Relaxed structures: Mg3Y3PtCuZn

One point defect at a time was put into Mg3Y3PtCuZn: Mg vacancy; Y-on-Mg antisite; Y vacancy. The perfect cell has 27 atoms. Its lattice was held, and the atoms relaxed.

Mg3Y3PtCuZn (P3), relaxed in r2SCAN:
{"group": "P3", "cell": {"a": 7.563, "c": 3.96}, "sites": [["Cu", "1b", "1/3", "2/3", 0], ["Mg", "3d", 0.0903, 0.4267, 0.5], ["Pt", "1a", 0, 0, 0.5003], ["Y", "3d", 0.3175, 0.2459, 0.9999], ["Zn", "1c", "2/3", "1/3", 0.5001]]}

Mg3Y3PtCuZn (P3), relaxed in PBEsol:
{"group": "P3", "cell": {"a": 7.495, "c": 3.92}, "sites": [["Cu", "1b", "1/3", "2/3", 0.9999], ["Mg", "3d", 0.0884, 0.6635, 0.5], ["Pt", "1a", 0, 0, 0.4997], ["Y", "3d", 0.3172, 0.0706, 0.0001], ["Zn", "1c", "2/3", "1/3", 0.5]]}

A neutral Mg vacancy in Mg3Y3PtCuZn (P3), 27-atom cell, relaxed in r2SCAN:
26
Lattice="7.5626 0 3.9601 -3.7813 6.5494 3.9601 -3.7813 -6.5494 3.9601" pbc="T T T"
Pt -0.011 0.037 1.95
Cu -3.757 -2.179 3.948
Y 2.104 0.482 3.926
Y -0.666 -2.054 3.956
Y -1.469 1.652 3.956
Cu 0.024 4.348 3.971
Zn 0.009 -4.366 5.921
Mg -2.818 -3.735 5.925
Mg 4.731 -3.749 5.923
Mg 1.964 -2.198 5.878
Mg 4.691 -0.585 5.922
Zn -3.795 2.178 5.918
Mg 0.891 5.956 5.941
Mg -2.837 -0.623 5.956
Pt 0.027 0 5.957
Zn 3.671 2.091 5.986
Mg 0.933 2.773 5.971
Mg -1.827 4.344 5.984
Y -5.44 0.424 7.886
Y -1.48 1.608 7.896
Cu 0.015 4.376 7.916
Y 3.174 4.478 7.877
Y 2.295 -4.856 7.951
Y -0.609 -2.098 7.965
Y 2.128 0.348 8.009
Pt -0.107 0.101 9.918

A neutral Mg vacancy in Mg3Y3PtCuZn (P3), 27-atom cell, relaxed in PBEsol:
26
Lattice="7.4946 0 3.9204 -3.7473 6.4905 3.9204 -3.7473 -6.4905 3.9204" pbc="T T T"
Pt -0.007 0.027 1.93
Cu -3.742 -2.157 3.919
Y -0.667 -2.032 3.919
Y 2.089 0.471 3.888
Y -1.45 1.641 3.913
Cu 0.011 4.307 3.923
Mg 1.932 -2.178 5.82
Zn 0.005 -4.328 5.856
Mg -2.791 -3.714 5.865
Mg 4.695 -3.72 5.869
Mg -2.812 -0.603 5.898
Mg 4.655 -0.575 5.866
Pt 0.024 0 5.896
Zn 3.651 2.077 5.929
Zn -3.759 2.161 5.859
Mg 0.933 2.741 5.907
Mg -1.824 4.305 5.923
Mg 0.887 5.913 5.877
Y -5.391 0.407 7.8
Y -1.459 1.602 7.818
Cu 0.015 4.336 7.836
Y 3.147 4.438 7.793
Y 2.275 -4.808 7.874
Y -0.598 -2.076 7.889
Y 2.105 0.341 7.931
Pt -0.099 0.098 9.82

A neutral Y-on-Mg antisite in Mg3Y3PtCuZn (P3), 27-atom cell, relaxed in r2SCAN:
27
Lattice="7.5626 0 3.9601 -3.7813 6.5494 3.9601 -3.7813 -6.5494 3.9601" pbc="T T T"
Pt -0.002 -0.016 1.985
Cu -3.662 -2.186 3.92
Cu 3.731 -2.213 3.968
Y -0.629 -2.108 3.997
Y 2.127 0.412 3.972
Y -1.469 1.55 3.965
Zn 3.759 2.171 5.847
Mg 4.714 -3.783 5.929
Y -5.607 -2.163 5.899
Mg 4.66 -0.587 5.916
Mg -2.86 -0.54 5.925
Pt -0.025 0.022 5.945
Zn -3.776 2.176 5.942
Mg 0.903 2.798 5.912
Mg -1.848 4.343 5.88
Zn 0.026 -4.37 6.02
Mg -2.822 -3.775 5.978
Mg 1.952 -2.216 6.034
Mg 0.889 5.965 5.984
Y -0.783 -2.066 7.849
Y 2.149 0.59 7.829
Y 2.341 -5.019 7.896
Y -1.453 1.63 7.938
Cu -3.757 -2.125 7.953
Y -5.396 0.563 7.996
Y 3.012 4.435 7.972
Pt 0.045 -0.038 9.892

A neutral Y-on-Mg antisite in Mg3Y3PtCuZn (P3), 27-atom cell, relaxed in PBEsol:
27
Lattice="7.4946 0 3.9204 -3.7473 6.4905 3.9204 -3.7473 -6.4905 3.9204" pbc="T T T"
Pt -0.002 -0.014 1.964
Cu -3.638 -2.161 3.876
Cu 3.701 -2.19 3.93
Y 2.11 0.408 3.93
Y -1.452 1.545 3.928
Y -0.638 -2.085 3.955
Y -5.555 -2.16 5.841
Zn 3.72 2.153 5.793
Mg -1.844 4.302 5.833
Mg -2.794 -3.751 5.912
Mg 4.68 -3.757 5.869
Mg 4.629 -0.566 5.854
Mg -2.835 -0.531 5.866
Pt -0.02 0.021 5.885
Zn -3.742 2.161 5.886
Mg 0.903 2.761 5.86
Mg 0.889 5.923 5.926
Zn 0.02 -4.329 5.954
Mg 1.917 -2.193 5.961
Y 2.321 -4.963 7.812
Y -0.774 -2.044 7.775
Y 2.131 0.568 7.76
Cu -3.721 -2.109 7.874
Y -5.344 0.542 7.909
Y -1.438 1.614 7.861
Y 2.987 4.401 7.89
Pt 0.042 -0.037 9.795

A neutral Y vacancy in Mg3Y3PtCuZn (P3), 27-atom cell, relaxed in r2SCAN:
26
Lattice="7.5626 0 3.9601 -3.7813 6.5494 3.9601 -3.7813 -6.5494 3.9601" pbc="T T T"
Pt -0.102 -0.053 2.023
Cu 0.169 4.122 3.829
Cu 3.744 -2.099 3.923
Y -0.579 -2.041 3.985
Y 2.183 0.471 4.042
Y -1.441 1.592 3.951
Cu -3.826 -2.193 4.089
Mg -2.738 -4 5.729
Mg -1.813 4.517 5.724
Zn -3.75 2.273 5.847
Mg 0.932 2.817 5.939
Zn 0.046 -4.372 5.952
Mg 2.011 -2.207 6
Mg 4.654 -0.636 6.049
Mg -2.916 -0.543 6.014
Pt 0.028 0.03 5.972
Zn 3.777 2.234 6.019
Mg -5.652 -2.084 6.087
Mg 4.753 -3.872 6.151
Y 2.23 -5.016 7.944
Y -0.649 -2.115 7.892
Y 2.109 0.5 7.928
Y -1.404 1.731 7.897
Y 2.961 4.499 7.916
Mg -2.938 -0.566 9.704
Pt -0.141 -0.002 9.818

A neutral Y vacancy in Mg3Y3PtCuZn (P3), 27-atom cell, relaxed in PBEsol:
26
Lattice="7.4946 0 3.9204 -3.7473 6.4905 3.9204 -3.7473 -6.4905 3.9204" pbc="T T T"
Pt -0.099 -0.054 1.989
Cu 0.188 4.055 3.776
Cu 3.704 -2.078 3.881
Y -0.576 -2.017 3.943
Y -1.411 1.574 3.908
Y 2.159 0.462 3.999
Cu -3.799 -2.167 4.057
Mg -2.694 -3.992 5.64
Mg -1.804 4.483 5.643
Zn -3.709 2.257 5.782
Zn 0.05 -4.33 5.885
Mg 1.979 -2.183 5.941
Pt 0.027 0.024 5.92
Mg 0.933 2.777 5.89
Mg 4.608 -0.619 5.994
Mg -2.882 -0.522 5.964
Zn 3.744 2.21 5.976
Mg 4.719 -3.854 6.106
Mg -5.615 -2.049 6.05
Y -0.642 -2.102 7.819
Y -1.386 1.727 7.82
Y 2.914 4.471 7.834
Y 2.202 -4.962 7.868
Y 2.087 0.486 7.859
Mg -2.918 -0.55 9.589
Pt -0.145 0.002 9.727
